Crystal record: NaPO3 (R-3)

This crystal was derived from NaSbO3 (R-3) by replacing Sb by P.

How was it computed?
PBEsol: plane-wave DFT (VASP), gave the structure
HSE06: hybrid DFT (VASP), at the PBEsol geometry
MACE-MPA-0+D3(BJ): machine-learned potential, relaxed for itself
mBJ: DFT with a model potential (VASP), at the PBEsol geometry

Computing times, on virtual CPUs of a shared Intel Xeon server
Method | k-points | One run
PBEsol (VASP) | 5×5×5 | 70 s on 1 CPU
mBJ (VASP) | 5×5×5 | 3.4 min on 1 CPU
HSE06 (VASP) | 3×3×3 | 7.1 min on 2 CPUs
MACE-MPA-0+D3(BJ) | n/a | under 1 s on 1 CPU
One run is the wall time to compute the 10-atom cell from scratch, at fixed geometry with those k-points, plus any analysis of its bands, orbitals and charges, which differs between methods.

The formation energy's elemental references include orthorhombic P.

Where are the atoms?
The crystal is trigonal (R-3). Its primitive cell in extended XYZ format, in Å:
10
Lattice="2.299 1.3273 5.2783 -2.299 1.3273 5.2783 0 -2.6547 5.2783" pbc="T T T"
O 1.781 0.01 8.885
O -0.882 -1.548 8.885
O -0.899 1.538 8.885
O -1.781 -0.01 6.95
O 0.899 -1.538 6.95
O 0.882 1.548 6.95
Na 0 0 10.211
Na 0 0 5.624
P 0 0 13.229
P 0 0 2.606

Na has 6 O at 2.22 to 2.46 Å; P has 6 O at 1.71 to 1.73 Å.

What does the calculation predict?
Property | Method and value
Band gap (eV) | PBEsol gives 5.49, HSE06 gives 7.49, mBJ gives 7.93
Formation energy (eV/atom) | PBEsol gives −2.102, MACE-MPA-0+D3(BJ) gives −2.161
Volume per atom (Å³) | PBEsol gives 9.66, MACE-MPA-0+D3(BJ) gives 9.50
Mean static permittivity | PBEsol gives 7.6
Bulk modulus (GPa) | PBEsol gives 125, MACE-MPA-0+D3(BJ) gives 136
Harmonic-mean electron mass (m_e) | PBEsol gives 0.463, mBJ gives 0.636

In PBEsol the gap is indirect; the valence edge is mainly O p; the conduction edge is mainly O s and P s.

What is known of its stability?
At 0 K, PBEsol finds no imaginary vibration at the zone centre.